Computed properties of Hf2VRu (P4/mmm)

This crystal was derived from Hf2VCo (P4/mmm; itself made from CoFe by substitution) by replacing Co by Ru.

Method
We optimised the atoms and lattice with plane-wave PBEsol in VASP, keeping the symmetry. For comparison we relaxed it with the machine-learned potential MACE-MPA-0.

Computing times, on virtual CPUs of a shared server
Method | k-points | One run
PBEsol (VASP) | 12×12×6 | 3.5 min on 1 CPU
MACE-MPA-0 | n/a | 1.1 s on 1 CPU
One run is the wall time to compute the 4-atom cell from scratch, at fixed geometry with those k-points, plus any analysis of its bands, orbitals and charges, which differs between methods.

The density of states is a broadened average over interpolated bands, and can be 20% or more from the value at the Fermi level itself. The Fermi velocity is from interpolated bands, which at times puts it 10 to 20% too low.

Structure
Tetragonal, P4/mmm (No. 123), with a = 3.185 Å, c = 6.602 Å
V 1d (1/2, 1/2, 1/2)
Ru 1c (1/2, 1/2, 0)
Hf 2g (0, 0, 0.244)

Properties
Property | PBEsol | MACE-MPA-0
Formation energy (eV/atom) | −0.296 | −0.331
Volume per atom (Å³) | 16.74 | 17.59
Bulk modulus (GPa) | n/a | 144
Density of states at E_F (states/eV per atom) | 1.28 | n/a
Mean Fermi velocity (10⁵ m/s) | 3.5 | n/a

It has no band gap in PBEsol, and the states at the Fermi level are mainly V d and Hf d.

Stability
At 0 K, MACE-MPA-0 finds no imaginary vibration in a supercell of 16 atoms.